Relaxed structures from a DFT study of interstitial Ti in As2Se3 (C2/m)

They can include metastable forms and reference structures, such as a clean host or a free molecule. Learned potentials proposed many of the starting structures, and made any amorphous part.

A periodic cell (20 As, 30 Se and 1 Ti atoms, charge +1, net moment 3 μB), relaxed in DD-RSH-CAM:
51
Lattice="-0.8078 0 9.4708 6.8407 -9.333 0.0162 6.8407 9.333 0.0162" pbc="T T T"
Se 11.828 -0.009 0.345
Se 4.987 1.878 0.322
Se 4.897 -5.628 0.366
Se 4.897 -1.837 0.363
As 9.307 -3.735 1.207
As 2.504 -1.923 1.301
As 2.703 1.779 1.348
As 9.343 3.792 1.321
As 9.544 0.09 1.37
Ti 4.874 5.599 2.558
Se 7.374 -3.735 2.722
Se 6.955 3.82 2.683
Se 6.956 7.385 2.681
Se 7.153 -7.423 2.943
Se 7.154 -0.042 2.95
Se 3.321 -3.732 3.098
Se 3.418 -0.088 3.112
Se 10.262 1.955 3.128
Se 10.424 -1.623 3.296
Se 3.582 3.486 3.276
As 7.913 5.602 4.022
As 8.236 -5.607 4.248
As 8.235 -1.862 4.248
As 1.351 0.178 4.303
As 8.2 1.685 4.331
As 11.635 0.201 5.334
As 4.791 1.666 5.318
As 4.947 -5.515 5.513
As 4.948 -1.951 5.513
As 4.993 5.599 5.478
Se 9.318 0.115 6.125
Se 2.477 1.752 6.113
Se 9.558 -3.733 6.17
Se 2.67 -1.924 6.3
Se 9.51 3.789 6.317
Se 5.712 3.459 6.681
Se 5.712 7.743 6.681
Se 5.792 -7.398 6.809
Se 5.791 -0.067 6.809
Se 5.89 -3.733 6.909
As 3.325 -3.733 8.225
As 10.275 -1.842 8.187
As 3.26 -0.121 8.191
As 10.102 1.987 8.212
As 3.433 3.707 8.162
Se 0.96 0.006 9.137
Se 7.824 5.6 9.062
Se 7.86 -5.539 9.248
Se 7.802 1.858 9.157
Se 7.861 -1.931 9.251
Se 4.516 5.6 9.395

A periodic cell (20 As and 30 Se atoms), relaxed in HSE06:
50
Lattice="-0.8078 0 9.4708 6.8407 -9.333 0.0162 6.8407 9.333 0.0162" pbc="T T T"
Se 5.053 -5.607 0.271
Se 5.053 -1.859 0.268
Se 11.885 -0.065 0.288
Se 5.048 1.935 0.271
Se 5.012 5.601 0.27
As 9.494 -3.733 1.158
As 2.716 -1.884 1.187
As 9.557 3.752 1.205
As 9.612 -0.194 1.315
As 2.776 2.062 1.296
Se 7.086 -3.734 2.813
Se 7.178 3.664 2.802
Se 7.179 7.536 2.801
Se 7.133 -7.496 2.859
Se 7.131 0.028 2.859
Se 3.464 3.725 3.148
Se 10.304 -1.859 3.162
Se 3.484 -3.734 3.271
Se 3.56 0.004 3.42
Se 10.399 1.859 3.435
As 8.108 -5.582 4.125
As 8.107 -1.886 4.124
As 8.106 5.599 4.097
As 1.264 0.015 4.207
As 8.106 1.85 4.223
As 4.596 1.607 5.146
As 11.438 0.255 5.167
As 4.728 -5.561 5.333
As 4.728 -1.91 5.334
As 5.084 5.601 5.542
Se 9.629 -3.732 6.147
Se 2.564 -1.893 6.348
Se 9.372 0.014 6.33
Se 2.533 1.853 6.312
Se 9.404 3.759 6.361
Se 5.725 -7.421 6.593
Se 5.725 -0.048 6.593
Se 5.701 -3.735 6.819
Se 5.776 3.711 6.91
Se 5.773 7.494 6.909
As 3.506 -3.736 8.146
As 10.403 -1.865 8.089
As 3.317 -0.035 8.109
As 10.156 1.898 8.128
As 3.567 3.731 8.073
Se 1.054 -0.082 9.132
Se 7.893 1.946 9.149
Se 7.824 -5.62 9.243
Se 7.823 -1.849 9.242
Se 7.862 5.599 9.305

A periodic cell (20 As and 30 Se atoms), relaxed in DD-RSH-CAM:
50
Lattice="-0.8078 0 9.4708 6.8407 -9.333 0.0162 6.8407 9.333 0.0162" pbc="T T T"
Se 5.033 -5.601 0.279
Se 5.036 -1.865 0.274
Se 11.872 0.002 0.291
Se 5.038 1.867 0.269
Se 5.042 5.601 0.28
As 9.566 -3.733 1.345
As 2.732 -1.872 1.298
As 9.559 0.014 1.328
As 2.726 1.857 1.308
As 9.572 3.738 1.321
Se 7.151 -7.464 2.749
Se 7.145 -0.004 2.75
Se 7.132 3.737 2.732
Se 7.137 7.465 2.73
Se 7.164 -3.734 2.768
Se 3.483 -3.737 3.203
Se 10.351 -1.862 3.249
Se 3.49 -0.007 3.224
Se 10.322 1.874 3.228
Se 3.513 3.729 3.234
As 8.134 -5.601 4.127
As 8.133 -1.867 4.127
As 1.261 0 4.08
As 8.096 1.868 4.093
As 8.091 5.601 4.085
As 4.797 -5.597 5.397
As 4.791 -1.872 5.388
As 11.632 -0.012 5.414
As 4.779 1.874 5.385
As 4.783 5.6 5.395
Se 9.41 -3.732 6.3
Se 2.579 -1.874 6.296
Se 9.415 0.007 6.305
Se 2.569 1.86 6.29
Se 9.42 3.739 6.311
Se 5.75 -0.007 6.75
Se 5.753 -7.461 6.765
Se 5.758 -3.735 6.755
Se 5.757 3.734 6.758
Se 5.763 7.462 6.764
As 3.363 -3.736 8.151
As 10.211 -1.867 8.202
As 3.363 -0.009 8.154
As 10.199 1.871 8.175
As 3.377 3.732 8.18
Se 7.898 -5.597 9.249
Se 7.896 -1.878 9.246
Se 1.047 0.006 9.215
Se 7.882 1.858 9.232
Se 7.904 5.603 9.214

A periodic cell (20 As, 30 Se and 1 Ti atoms, charge -2), relaxed in HSE06:
51
Lattice="-0.8078 0 9.4708 6.8407 -9.333 0.0162 6.8407 9.333 0.0162" pbc="T T T"
Se 5.176 5.6 0.093
Se 5.074 -5.648 0.236
Se 5.073 -1.817 0.234
Se 11.94 -0.051 0.23
Se 5.095 1.919 0.211
As 9.768 -3.732 1.085
As 9.713 -0.049 1.225
As 2.871 1.917 1.21
As 2.838 -1.855 1.312
As 9.679 3.723 1.329
Se 7.006 -3.735 2.681
Se 7.128 -7.5 2.89
Se 7.131 0.031 2.887
Se 7.292 3.662 2.854
Se 7.294 7.535 2.854
Se 3.621 -3.735 3.231
Se 10.537 -1.916 3.341
Se 3.659 0.013 3.299
Se 10.498 1.85 3.313
Se 3.699 3.781 3.324
As 8.228 5.598 4.115
As 1.461 0.023 4.19
As 8.302 1.841 4.205
As 7.204 -5.568 4.327
As 7.202 -1.902 4.325
Ti 9.145 -3.734 4.416
As 4.805 5.6 4.494
As 4.776 -5.622 5.241
As 4.773 -1.845 5.239
As 11.576 -0.067 5.319
As 4.735 1.931 5.303
Se 9.4 -0.029 6.277
Se 2.558 1.895 6.26
Se 2.285 -1.872 6.505
Se 9.128 3.736 6.522
Se 5.688 -7.36 6.713
Se 5.532 -3.734 6.714
Se 8.924 -3.733 6.719
Se 5.686 -0.106 6.712
Se 5.64 3.706 6.69
Se 5.64 7.492 6.69
As 3.194 -3.734 7.904
As 10.395 -1.836 7.982
As 3.553 3.703 7.963
As 3.387 -0.127 8.077
As 10.228 1.994 8.094
Se 7.912 -5.613 9.318
Se 7.911 -1.858 9.316
Se 1.077 0.046 9.34
Se 7.917 1.816 9.354
Se 7.835 5.599 9.433

A periodic cell (20 As, 30 Se and 1 Ti atoms, charge -2), relaxed in DD-RSH-CAM:
51
Lattice="-0.8078 0 9.4708 6.8407 -9.333 0.0162 6.8407 9.333 0.0162" pbc="T T T"
Se 5.189 5.6 0.1
Se 5.081 -5.637 0.224
Se 5.081 -1.83 0.221
Se 11.948 -0.051 0.24
Se 5.107 1.92 0.223
As 9.773 -3.731 1.099
As 9.711 -0.045 1.237
As 2.871 1.913 1.219
As 2.833 -1.855 1.319
As 9.673 3.724 1.336
Se 7.013 -3.735 2.671
Se 7.296 3.667 2.84
Se 7.298 7.529 2.839
Se 7.138 -7.506 2.892
Se 7.138 0.037 2.888
Se 3.618 -3.735 3.242
Se 10.533 -1.91 3.319
Se 3.673 0.017 3.3
Se 10.511 1.848 3.314
Se 3.695 3.775 3.301
As 8.216 5.599 4.132
As 1.463 0.012 4.195
As 8.303 1.851 4.209
As 7.208 -5.569 4.323
As 7.207 -1.9 4.321
Ti 9.15 -3.735 4.393
As 4.823 5.6 4.511
As 4.752 -5.618 5.233
As 4.748 -1.849 5.228
As 11.579 -0.057 5.319
As 4.738 1.922 5.302
Se 9.393 -0.024 6.273
Se 2.55 1.89 6.256
Se 2.283 -1.868 6.506
Se 9.123 3.731 6.522
Se 5.685 -7.366 6.702
Se 5.528 -3.733 6.71
Se 8.918 -3.733 6.713
Se 5.68 -0.101 6.7
Se 5.645 3.715 6.686
Se 5.646 7.483 6.686
As 3.206 -3.735 7.928
As 10.385 -1.839 7.991
As 3.542 3.707 7.973
As 3.38 -0.113 8.091
As 10.223 1.982 8.106
Se 7.91 -5.617 9.32
Se 7.911 -1.853 9.318
Se 1.071 0.035 9.337
Se 7.915 1.826 9.352
Se 7.828 5.599 9.437
